Relaxed structures: MoPt3

In MoPt3, every Pt atom was replaced by Co, Ni, Cu or Pd. Each began in the structure of MoPt3, and the atoms and the lattice relaxed within its symmetry.

MoCu3 (Fm-3m), relaxed in PBEsol:
{"group": "Fm-3m", "cell": {"a": 5.835}, "sites": [["Cu", "4b", 0, 0, 0.5], ["Cu", "8c", 0.25, 0.25, 0.25], ["Mo", "4a", 0, 0, 0]]}

MoCu3 (started in Fm-3m), relaxed in HSE06:
{"group": "I4/mmm", "cell": {"a": 4.157, "c": 5.89}, "sites": [["Cu", "2b", 0, 0, 0.5], ["Cu", "4d", 0, 0.5, 0.25], ["Mo", "2a", 0, 0, 0]]}

MoCo3 (I4/mmm), held on the lattice of MoPt3, spin-polarized, relaxed in PBEsol:
{"group": "I4/mmm", "cell": {"a": 3.864, "c": 7.995}, "sites": [["Co", "2b", 0, 0, 0.5], ["Co", "4d", 0, 0.5, 0.25], ["Mo", "2a", 0, 0, 0]]}
